Relaxed structures: LiTaO3

A uniaxial stress strained LiTaO3 along [1-100]. Positive strain is tensile. The atoms and the rest of the lattice relaxed, so that the only stress is the imposed one.

LiTaO3 (R-3c), -0.75% uniaxial strain along [1-100], relaxed in PBEsol:
{"group": "C2/c", "cell": {"a": 8.911, "b": 5.19, "c": 5.44, "beta": 122.95}, "sites": [["Li", "4e", 0, 0.2491, 0.25], ["O", "4e", 0, 0.1288, 0.75], ["O", "8f", 0.1895, 0.4397, 0.2506], ["Ta", "4c", 0.25, 0.25, 0]]}

LiTaO3 (R-3c), -1.5% uniaxial strain along [1-100], relaxed in PBEsol:
{"group": "C2/c", "cell": {"a": 8.843, "b": 5.196, "c": 5.431, "beta": 122.58}, "sites": [["Li", "4e", 0, 0.2483, 0.25], ["O", "4e", 0, 0.1279, 0.75], ["O", "8f", 0.1891, 0.4396, 0.2512], ["Ta", "4c", 0.25, 0.25, 0]]}

LiTaO3 (R-3c), -2.25% uniaxial strain along [1-100], relaxed in PBEsol:
{"group": "C2/c", "cell": {"a": 8.776, "b": 5.202, "c": 5.422, "beta": 122.22}, "sites": [["Li", "4e", 0, 0.2474, 0.25], ["O", "4e", 0, 0.127, 0.75], ["O", "8f", 0.1887, 0.4396, 0.2518], ["Ta", "4c", 0.25, 0.25, 0]]}

LiTaO3 (R-3c), -2.25% uniaxial strain along [1-100], other dimensions held, relaxed in PBEsol:
{"group": "C2/c", "cell": {"a": 8.776, "b": 5.183, "c": 5.413, "beta": 122.71}, "sites": [["Li", "4e", 0, 0.249, 0.25], ["O", "4e", 0, 0.1236, 0.75], ["O", "8f", 0.1873, 0.4398, 0.2496], ["Ta", "4c", 0.25, 0.25, 0]]}
